Relaxed structures: Sr2CaMoO6

In Sr2CaMoO6, one Mo atom in 4 was replaced by V or Ta. All runs used one cell of 40 atoms, in which the atoms and the lattice relaxed.

Sr2CaMoO6 (P21/c), relaxed in r2SCAN+D3(BJ)-ATM:
{"group": "P2_1/c", "cell": {"a": 5.736, "b": 5.854, "c": 9.955, "beta": 124.99}, "sites": [["Ca", "2a", 0, 0, 0], ["Mo", "2d", 0.5, 0, 0.5], ["O", "4e", 0.1905, 0.0265, 0.273], ["O", "4e", 0.2712, 0.6871, 0.0402], ["O", "4e", 0.3643, 0.2315, 0.0473], ["Sr", "4e", 0.2584, 0.0439, 0.7487]]}

Sr2CaMoO6 (P21/c), relaxed in r2SCAN0:
{"group": "P2_1/c", "cell": {"a": 5.722, "b": 5.832, "c": 9.928, "beta": 124.99}, "sites": [["Ca", "2a", 0, 0, 0], ["Mo", "2d", 0.5, 0, 0.5], ["O", "4e", 0.1938, 0.0259, 0.2743], ["O", "4e", 0.2725, 0.6869, 0.0391], ["O", "4e", 0.3634, 0.2338, 0.0464], ["Sr", "4e", 0.2581, 0.0424, 0.7488]]}

Sr2CaMoO6 (P21/c), relaxed in HSE06:
{"group": "P2_1/c", "cell": {"a": 5.737, "b": 5.865, "c": 9.962, "beta": 124.95}, "sites": [["Ca", "2a", 0, 0, 0], ["Mo", "2d", 0.5, 0, 0.5], ["O", "4e", 0.1923, 0.0279, 0.2747], ["O", "4e", 0.2726, 0.6861, 0.0397], ["O", "4e", 0.3661, 0.234, 0.0481], ["Sr", "4e", 0.2583, 0.0438, 0.7485]]}

V substituting for Mo in Sr2CaMoO6 (P21/c), 1 in 4, spin-polarized, relaxed in r2SCAN:
{"group": "P-1", "cell": {"a": 8.195, "b": 8.2, "c": 9.953, "alpha": 113.73, "beta": 113.54, "gamma": 91.27}, "sites": [["Ca", "1a", 0, 0, 0], ["Ca", "1e", 0.5, 0.5, 0], ["Ca", "2i", 0.2492, 0.7496, 0.4973], ["Mo", "1c", 0, 0.5, 0], ["Mo", "2i", 0.2512, 0.2512, 0.5018], ["O", "2i", 0.0484, 0.3173, 0.5481], ["O", "2i", 0.0661, 0.2998, 0.0504], ["O", "2i", 0.0843, 0.1088, 0.2735], ["O", "2i", 0.1419, 0.6722, 0.2255], ["O", "2i", 0.207, 0.5174, 0.9572], ["O", "2i", 0.228, 0.0428, 0.5413], ["O", "2i", 0.2727, 0.4597, 0.4627], ["O", "2i", 0.293, 0.98, 0.034], ["O", "2i", 0.3628, 0.8434, 0.776], ["O", "2i", 0.4199, 0.3913, 0.7283], ["O", "2i", 0.443, 0.2037, 0.9607], ["O", "2i", 0.4518, 0.1834, 0.4528], ["Sr", "2i", 0.1035, 0.6481, 0.7535], ["Sr", "2i", 0.1085, 0.1498, 0.7508], ["Sr", "2i", 0.393, 0.3426, 0.2491], ["Sr", "2i", 0.4016, 0.8606, 0.2449], ["V", "1d", 0.5, 0, 0]]}

V substituting for Mo in Sr2CaMoO6 (P21/c), 1 in 4, spin-polarized, relaxed in PBEsol:
{"group": "P-1", "cell": {"a": 8.151, "b": 8.158, "c": 9.89, "alpha": 113.66, "beta": 113.47, "gamma": 91.5}, "sites": [["Ca", "1a", 0, 0, 0], ["Ca", "1e", 0.5, 0.5, 0], ["Ca", "2i", 0.2491, 0.7495, 0.4969], ["Mo", "1c", 0, 0.5, 0], ["Mo", "2i", 0.2509, 0.2512, 0.5015], ["O", "2i", 0.0494, 0.3197, 0.5508], ["O", "2i", 0.0687, 0.3012, 0.0535], ["O", "2i", 0.0805, 0.1078, 0.2728], ["O", "2i", 0.1426, 0.676, 0.2257], ["O", "2i", 0.207, 0.5179, 0.9558], ["O", "2i", 0.2275, 0.0427, 0.5424], ["O", "2i", 0.2731, 0.4595, 0.4611], ["O", "2i", 0.2921, 0.9783, 0.0346], ["O", "2i", 0.3624, 0.8416, 0.7751], ["O", "2i", 0.423, 0.3918, 0.7285], ["O", "2i", 0.4409, 0.2034, 0.9596], ["O", "2i", 0.4505, 0.1811, 0.4499], ["Sr", "2i", 0.1031, 0.6497, 0.7542], ["Sr", "2i", 0.1088, 0.1518, 0.7509], ["Sr", "2i", 0.3948, 0.3406, 0.249], ["Sr", "2i", 0.4042, 0.8598, 0.2444], ["V", "1d", 0.5, 0, 0]]}

V substituting for Mo in Sr2CaMoO6 (P21/c), 1 in 4, spin-polarized, relaxed in r2SCAN+D3(BJ)-ATM:
{"group": "P-1", "cell": {"a": 8.174, "b": 8.178, "c": 9.929, "alpha": 113.74, "beta": 113.56, "gamma": 91.25}, "sites": [["Ca", "1a", 0, 0, 0], ["Ca", "1e", 0.5, 0.5, 0], ["Ca", "2i", 0.2492, 0.7496, 0.4973], ["Mo", "1c", 0, 0.5, 0], ["Mo", "2i", 0.2512, 0.2511, 0.5019], ["O", "2i", 0.0481, 0.3175, 0.548], ["O", "2i", 0.0664, 0.2995, 0.0504], ["O", "2i", 0.0844, 0.1084, 0.2732], ["O", "2i", 0.1422, 0.6724, 0.2258], ["O", "2i", 0.2072, 0.5176, 0.9571], ["O", "2i", 0.228, 0.0427, 0.5416], ["O", "2i", 0.2727, 0.4599, 0.4626], ["O", "2i", 0.2927, 0.9798, 0.034], ["O", "2i", 0.3625, 0.8436, 0.7757], ["O", "2i", 0.4202, 0.3918, 0.7286], ["O", "2i", 0.4428, 0.2041, 0.961], ["O", "2i", 0.4522, 0.1831, 0.453], ["Sr", "2i", 0.1035, 0.6481, 0.7533], ["Sr", "2i", 0.1087, 0.1498, 0.7511], ["Sr", "2i", 0.393, 0.3425, 0.2491], ["Sr", "2i", 0.4017, 0.8606, 0.2449], ["V", "1d", 0.5, 0, 0]]}

V substituting for Mo in Sr2CaMoO6 (P21/c), 1 in 4, spin-polarized, relaxed in r2SCAN0:
{"group": "P-1", "cell": {"a": 8.152, "b": 8.157, "c": 9.903, "alpha": 113.63, "beta": 113.74, "gamma": 91.14}, "sites": [["Ca", "1a", 0, 0, 0], ["Ca", "1e", 0.5, 0.5, 0], ["Ca", "2i", 0.2504, 0.7506, 0.5025], ["Mo", "1d", 0.5, 0, 0], ["Mo", "2i", 0.2514, 0.252, 0.5028], ["O", "2i", 0.0169, 0.7051, 0.9656], ["O", "2i", 0.0439, 0.2296, 0.5416], ["O", "2i", 0.1099, 0.0875, 0.2749], ["O", "2i", 0.1571, 0.6369, 0.2222], ["O", "2i", 0.1854, 0.4518, 0.454], ["O", "2i", 0.2011, 0.4441, 0.9586], ["O", "2i", 0.2997, 0.0636, 0.0489], ["O", "2i", 0.3152, 0.0488, 0.547], ["O", "2i", 0.3304, 0.8589, 0.7751], ["O", "2i", 0.3913, 0.4192, 0.7277], ["O", "2i", 0.4595, 0.2715, 0.4638], ["O", "2i", 0.4838, 0.7937, 0.0417], ["Sr", "2i", 0.1386, 0.6016, 0.7559], ["Sr", "2i", 0.1485, 0.1077, 0.7508], ["Sr", "2i", 0.3435, 0.39, 0.2498], ["Sr", "2i", 0.3534, 0.8979, 0.2469], ["V", "1c", 0, 0.5, 0]]}

V substituting for Mo in Sr2CaMoO6 (P21/c), 1 in 4, spin-polarized, relaxed in HSE06:
{"group": "P-1", "cell": {"a": 8.187, "b": 8.191, "c": 9.936, "alpha": 113.52, "beta": 113.69, "gamma": 91.35}, "sites": [["Ca", "1a", 0, 0, 0], ["Ca", "1e", 0.5, 0.5, 0], ["Ca", "2i", 0.2506, 0.7504, 0.5026], ["Mo", "1d", 0.5, 0, 0], ["Mo", "2i", 0.2514, 0.2518, 0.5026], ["O", "2i", 0.0177, 0.7044, 0.9646], ["O", "2i", 0.0441, 0.2292, 0.5418], ["O", "2i", 0.1101, 0.0852, 0.2752], ["O", "2i", 0.1594, 0.6369, 0.2219], ["O", "2i", 0.1842, 0.4501, 0.452], ["O", "2i", 0.1999, 0.4423, 0.9568], ["O", "2i", 0.301, 0.0649, 0.0503], ["O", "2i", 0.3163, 0.0502, 0.5489], ["O", "2i", 0.329, 0.8592, 0.7755], ["O", "2i", 0.391, 0.4205, 0.7271], ["O", "2i", 0.4588, 0.2717, 0.4631], ["O", "2i", 0.4829, 0.794, 0.0421], ["Sr", "2i", 0.1393, 0.6005, 0.7562], ["Sr", "2i", 0.1496, 0.1067, 0.7499], ["Sr", "2i", 0.3424, 0.3906, 0.2497], ["Sr", "2i", 0.3528, 0.8987, 0.2465], ["V", "1c", 0, 0.5, 0]]}

Ta substituting for Mo in Sr2CaMoO6 (P21/c), 1 in 4, spin-polarized, relaxed in r2SCAN:
{"group": "P-1", "cell": {"a": 8.245, "b": 8.25, "c": 10.015, "alpha": 113.67, "beta": 113.61, "gamma": 91.39}, "sites": [["Ca", "1a", 0, 0, 0], ["Ca", "1e", 0.5, 0.5, 0], ["Ca", "2i", 0.2513, 0.7502, 0.4995], ["Mo", "1d", 0.5, 0, 0], ["Mo", "2i", 0.25, 0.2509, 0.5016], ["O", "2i", 0.0202, 0.7112, 0.9562], ["O", "2i", 0.0411, 0.2281, 0.5388], ["O", "2i", 0.1089, 0.0828, 0.2747], ["O", "2i", 0.1795, 0.645, 0.2316], ["O", "2i", 0.185, 0.4523, 0.4543], ["O", "2i", 0.2033, 0.4294, 0.9456], ["O", "2i", 0.2989, 0.0658, 0.0463], ["O", "2i", 0.3161, 0.0508, 0.5501], ["O", "2i", 0.3337, 0.8601, 0.773], ["O", "2i", 0.3911, 0.4195, 0.7261], ["O", "2i", 0.4558, 0.269, 0.4585], ["O", "2i", 0.4773, 0.7921, 0.0384], ["Sr", "2i", 0.1432, 0.6016, 0.7509], ["Sr", "2i", 0.1524, 0.1038, 0.7467], ["Sr", "2i", 0.3478, 0.3907, 0.2522], ["Sr", "2i", 0.3572, 0.9057, 0.2481], ["Ta", "1c", 0, 0.5, 0]]}

Ta substituting for Mo in Sr2CaMoO6 (P21/c), 1 in 4, spin-polarized, relaxed in PBEsol:
{"group": "P-1", "cell": {"a": 8.201, "b": 8.208, "c": 9.951, "alpha": 113.61, "beta": 113.52, "gamma": 91.61}, "sites": [["Ca", "1a", 0, 0, 0], ["Ca", "1e", 0.5, 0.5, 0], ["Ca", "2i", 0.2512, 0.7507, 0.4999], ["Mo", "1d", 0.5, 0, 0], ["Mo", "2i", 0.25, 0.2505, 0.501], ["O", "2i", 0.0217, 0.7121, 0.9554], ["O", "2i", 0.0413, 0.2274, 0.5399], ["O", "2i", 0.1081, 0.0795, 0.2741], ["O", "2i", 0.1816, 0.6457, 0.2327], ["O", "2i", 0.1831, 0.4514, 0.4521], ["O", "2i", 0.2031, 0.4274, 0.9437], ["O", "2i", 0.3007, 0.0683, 0.0503], ["O", "2i", 0.3185, 0.0519, 0.5526], ["O", "2i", 0.3293, 0.8594, 0.7731], ["O", "2i", 0.3918, 0.4223, 0.7264], ["O", "2i", 0.4558, 0.2695, 0.4569], ["O", "2i", 0.4774, 0.7923, 0.04], ["Sr", "2i", 0.1438, 0.5984, 0.7514], ["Sr", "2i", 0.1537, 0.1049, 0.7472], ["Sr", "2i", 0.3456, 0.3928, 0.2523], ["Sr", "2i", 0.3553, 0.9052, 0.247], ["Ta", "1c", 0, 0.5, 0]]}

Ta substituting for Mo in Sr2CaMoO6 (P21/c), 1 in 4, spin-polarized, relaxed in r2SCAN+D3(BJ)-ATM:
{"group": "P-1", "cell": {"a": 8.223, "b": 8.228, "c": 9.99, "alpha": 113.67, "beta": 113.62, "gamma": 91.37}, "sites": [["Ca", "1a", 0, 0, 0], ["Ca", "1e", 0.5, 0.5, 0], ["Ca", "2i", 0.2512, 0.7502, 0.4994], ["Mo", "1d", 0.5, 0, 0], ["Mo", "2i", 0.2499, 0.2508, 0.5015], ["O", "2i", 0.0206, 0.7113, 0.956], ["O", "2i", 0.0408, 0.2279, 0.539], ["O", "2i", 0.1086, 0.0827, 0.2744], ["O", "2i", 0.1798, 0.6453, 0.2318], ["O", "2i", 0.1847, 0.4526, 0.4544], ["O", "2i", 0.2035, 0.429, 0.9456], ["O", "2i", 0.2985, 0.0661, 0.0461], ["O", "2i", 0.3164, 0.0505, 0.55], ["O", "2i", 0.3338, 0.8597, 0.7727], ["O", "2i", 0.3914, 0.4196, 0.7265], ["O", "2i", 0.4561, 0.2693, 0.4584], ["O", "2i", 0.477, 0.7918, 0.0386], ["Sr", "2i", 0.1432, 0.6015, 0.7507], ["Sr", "2i", 0.1525, 0.1037, 0.7467], ["Sr", "2i", 0.3481, 0.3908, 0.2521], ["Sr", "2i", 0.3572, 0.9057, 0.2482], ["Ta", "1c", 0, 0.5, 0]]}

Ta substituting for Mo in Sr2CaMoO6 (P21/c), 1 in 4, spin-polarized, relaxed in r2SCAN0:
{"group": "P-1", "cell": {"a": 8.2, "b": 8.218, "c": 9.968, "alpha": 113.77, "beta": 113.62, "gamma": 91.28}, "sites": [["Ca", "1a", 0, 0, 0], ["Ca", "1e", 0.5, 0.5, 0], ["Ca", "2i", 0.2511, 0.7496, 0.4988], ["Mo", "1d", 0.5, 0, 0], ["Mo", "2i", 0.2503, 0.2518, 0.5028], ["O", "2i", 0.0162, 0.7091, 0.9542], ["O", "2i", 0.0419, 0.2297, 0.5391], ["O", "2i", 0.1105, 0.086, 0.2764], ["O", "2i", 0.1823, 0.6457, 0.2297], ["O", "2i", 0.1871, 0.4523, 0.4555], ["O", "2i", 0.2003, 0.4292, 0.9416], ["O", "2i", 0.2983, 0.0632, 0.0438], ["O", "2i", 0.3137, 0.0511, 0.549], ["O", "2i", 0.3373, 0.8611, 0.773], ["O", "2i", 0.391, 0.419, 0.7257], ["O", "2i", 0.456, 0.2681, 0.4601], ["O", "2i", 0.4773, 0.7925, 0.0369], ["Sr", "2i", 0.1429, 0.6056, 0.7509], ["Sr", "2i", 0.151, 0.1007, 0.7451], ["Sr", "2i", 0.3493, 0.3874, 0.2535], ["Sr", "2i", 0.3599, 0.9093, 0.2493], ["Ta", "1c", 0, 0.5, 0]]}

Ta substituting for Mo in Sr2CaMoO6 (P21/c), 1 in 4, spin-polarized, relaxed in HSE06:
{"group": "P-1", "cell": {"a": 8.233, "b": 8.25, "c": 10.003, "alpha": 113.71, "beta": 113.54, "gamma": 91.44}, "sites": [["Ca", "1a", 0, 0, 0], ["Ca", "1e", 0.5, 0.5, 0], ["Ca", "2i", 0.2514, 0.7498, 0.4994], ["Mo", "1d", 0.5, 0, 0], ["Mo", "2i", 0.2501, 0.2515, 0.5027], ["O", "2i", 0.0166, 0.7088, 0.9538], ["O", "2i", 0.0424, 0.2292, 0.5395], ["O", "2i", 0.1107, 0.084, 0.2769], ["O", "2i", 0.1826, 0.6459, 0.2298], ["O", "2i", 0.186, 0.4509, 0.454], ["O", "2i", 0.1999, 0.4289, 0.9413], ["O", "2i", 0.3004, 0.065, 0.0465], ["O", "2i", 0.315, 0.0526, 0.551], ["O", "2i", 0.3346, 0.8616, 0.7737], ["O", "2i", 0.3908, 0.4203, 0.7251], ["O", "2i", 0.4555, 0.2682, 0.4594], ["O", "2i", 0.477, 0.7931, 0.0374], ["Sr", "2i", 0.1433, 0.6046, 0.7514], ["Sr", "2i", 0.1517, 0.1009, 0.7452], ["Sr", "2i", 0.3483, 0.3883, 0.2543], ["Sr", "2i", 0.3592, 0.9096, 0.2489], ["Ta", "1c", 0, 0.5, 0]]}
